Monoclinic Ca4Al3GaAs4O4 from first principles

Ca4Al3GaAs4O4 was modelled from CaAlAsO (P63mc) by replacing 25% of the Al by Ga in an ordered pattern.

The DFT code relaxed the cell in HSE06, with the DFT code's soft PAW datasets, plane waves to 420 eV, Gaussian smearing of 0.02 eV, and energies, forces and stresses corrected to twice the k-points along each axis by r2SCAN's change. A copy was also relaxed with r2SCAN and the machine-learned potential MACE-MPA-0+D3(BJ).

Computing times, on virtual CPUs of a shared Intel Xeon server
Method | k-points | One run
HSE06 | 6×6×6 | 2.4 min on 12 CPUs
r2SCAN | 7×7×7 | 3.4 min on 4 CPUs
r2SCAN+D3(BJ) | 7×7×7 | 3 min on 2 CPUs
HISS | 4×4×4 | 2.3 min on 4 CPUs
MACE-MPA-0+D3(BJ) | n/a | under 1 s on 1 CPU
One run is the wall time to compute the 16-atom cell from scratch, at fixed geometry with those k-points, plus any analysis of its bands, orbitals and charges, which differs between methods. Semilocal runs correct the energies, forces and stresses of HSE06 and HISS for a coarse k-mesh, and a single run's time leaves them out.

The crystal is monoclinic (Cm). Its primitive cell in extended XYZ format, in Å:
16
Lattice="-3.8986 0 0 0 6.7511 0.0004 -1.9493 -3.3762 -11.3854" pbc="T T T"
O -1.949 3.381 -10.714
O -3.899 -0.009 -10.662
O -1.949 3.381 -4.965
O -3.899 -0.005 -4.954
Ga -1.949 3.381 -8.85
Al -3.899 -0.007 -8.917
Al -1.949 3.381 -3.213
Al -3.899 -0.006 -3.202
Ca -3.899 2.24 -0.012
Ca -3.899 2.26 -11.381
Ca -3.899 4.504 -5.684
Ca -1.949 1.122 -5.65
As -1.949 -1.104 -7.943
As -3.899 2.228 -7.94
As -3.899 4.497 -2.265
As -1.949 1.129 -2.276

At 0 K, MACE-MPA-0+D3(BJ) finds no imaginary vibration in a supercell of 64 atoms.

Property | HSE06 | r2SCAN | MACE-MPA-0+D3(BJ)
Band gap (eV) | 2.47 | 2.13 | n/a
Formation energy (eV/atom) | −1.903 | −2.009 | −1.902
Volume per atom (Å³) | 18.73 | 18.62 | 18.27
Bulk modulus (GPa) | n/a | n/a | 75
Harmonic-mean electron mass (m_e) | 0.301 | 0.318 | n/a
Harmonic-mean hole mass (m_e) | 0.29 | 0.30 | n/a

In HSE06 the gap is indirect.